Relaxed structures: GdPd2P2

Films of GdPd2P2 with (100) faces were cut to different thicknesses. Each has the bulk's composition, and bare surfaces. Indices refer to the conventional cell of the ordered crystal (I4/mmm). The in-plane lattice was held at the bulk's, and all atoms relaxed.

The (100) surface of GdPd2P2 (I4/mmm), 4.1 Å film, spin-polarized, relaxed in PBE:
10
Lattice="4.1241 0 0 0 9.9285 0 0 0 15.0607" pbc="T T F"
P 2.062 1.159 6.501
P 2.062 8.769 6.501
Pd 0 2.426 6.576
Pd 0 7.503 6.576
Gd 2.062 4.964 6.828
Gd 0 0 8.233
Pd 2.062 2.538 8.485
Pd 2.062 7.39 8.485
P 0 3.805 8.559
P 0 6.123 8.559

The (100) surface of GdPd2P2 (I4/mmm), 6.2 Å film, spin-polarized, relaxed in PBE:
15
Lattice="4.1241 0 0 0 9.9285 0 0 0 17.1215" pbc="T T F"
P 2.062 1.093 6.393
P 2.062 8.836 6.393
Pd 0 2.32 6.619
Pd 0 7.609 6.619
Gd 2.062 4.964 6.768
Gd 0 0 8.561
Pd 2.062 2.397 8.561
P 0 3.792 8.561
P 0 6.137 8.561
Pd 2.062 7.532 8.561
Gd 2.062 4.964 10.354
Pd 0 2.32 10.503
Pd 0 7.609 10.503
P 2.062 1.093 10.729
P 2.062 8.836 10.729

The (100) surface of GdPd2P2 (I4/mmm), 8.2 Å film, spin-polarized, relaxed in PBE:
20
Lattice="4.1241 0 0 0 9.9285 0 0 0 19.1822" pbc="T T F"
P 2.062 1.086 6.401
P 2.062 8.842 6.401
Pd 0 2.255 6.615
Pd 0 7.673 6.615
Gd 2.062 4.964 6.789
P 0 3.816 8.455
P 0 6.113 8.455
Pd 2.062 2.354 8.603
Pd 2.062 7.575 8.603
Gd 0 0 8.655
Gd 2.062 4.964 10.528
Pd 0 2.611 10.58
Pd 0 7.318 10.58
P 2.062 1.149 10.728
P 2.062 8.78 10.728
Gd 0 0 12.394
Pd 2.062 2.709 12.567
Pd 2.062 7.219 12.567
P 0 3.878 12.781
P 0 6.05 12.781
